Computed properties of LaY2RhPd2In3 (Amm2)

LaY2RhPd2In3 was derived from LaY2RhPd2Sn3 (Amm2) by replacing Sn by In.

Structure relaxed by r2SCAN in the program VASP. Relaxed separately: PBEsol (GPAW), the machine-learned potential MACE-MPA-0 and LAK (VASP).

Computing times, on virtual CPUs of a shared Intel Xeon server
Method | k-points | One run
r2SCAN (VASP) | 9×5×5 | not given
PBEsol (GPAW) | 9×5×5 | 2.1 min on 8 CPUs
LAK (VASP) | 9×5×5 | not given
mBEEF (VASP) | 9×5×5 | not given
MACE-MPA-0 | n/a | under 1 s on 1 CPU
One run is the wall time to compute the 9-atom cell from scratch, at fixed geometry with those k-points, plus any analysis of its bands, orbitals and charges, which differs between methods.

Optical values are for the mean permittivity over polarisations, from direct transitions, broadened by 0.1 eV or more, and lack excitons, local fields and phonons. They have a k-mesh of their own (12×8×8), which can leave them a few per cent off. Free electrons have Gaussian fillings of 0.2 eV here, and an assumed damping of 0.1 eV. In tests on known metals, the reflectance of orange or red light was typically 5 points off, but up to 30 in coloured ones such as copper and gold. In tests on known crystals, the index and extinction at 193 nm were typically 0.1 off, and at times 0.6. The density of states is a broadened average over interpolated bands, and can be 20% or more from the value at the Fermi level itself.

Property | Method and value
Formation energy (eV/atom) | r2SCAN gives −0.876, PBEsol gives −0.811, MACE-MPA-0 gives −0.805, LAK gives −0.808
Volume per atom (Å³) | r2SCAN gives 22.41, PBEsol gives 21.66, MACE-MPA-0 gives 22.94, LAK gives 23.78
Reflectance at 589 nm (%) | r2SCAN gives 46.1, PBEsol gives 49.3, LAK gives 45.7
Refractive index at 589 nm | r2SCAN gives 2.87, PBEsol gives 2.89, LAK gives 2.98
Extinction coefficient at 193 nm | r2SCAN gives 1.78, PBEsol gives 1.77, LAK gives 1.72
Bulk modulus (GPa) | MACE-MPA-0 gives 81
Density of states at E_F (states/eV per atom) | r2SCAN gives 0.69, PBEsol gives 0.72, LAK gives 0.72

It has no band gap in r2SCAN.

At 0 K, MACE-MPA-0 finds no imaginary vibration in a supercell of 18 atoms.

data_LaY2RhPd2In3
_symmetry_space_group_name_H-M 'Amm2'
_symmetry_Int_Tables_number 38
_cell_length_a 3.982
_cell_length_b 13.197
_cell_length_c 7.677
_cell_angle_alpha 90
_cell_angle_beta 90
_cell_angle_gamma 90
loop_
_atom_site_label
_atom_site_fract_x
_atom_site_fract_y
_atom_site_fract_z
Y1 0 0.2012 0.3838
Rh1 0 0 0.5919
Pd1 0.5 0.1675 0.0883
In1 0.5 0 0.3452
In2 0.5 0.3707 0.2092
La1 0 0 0.9972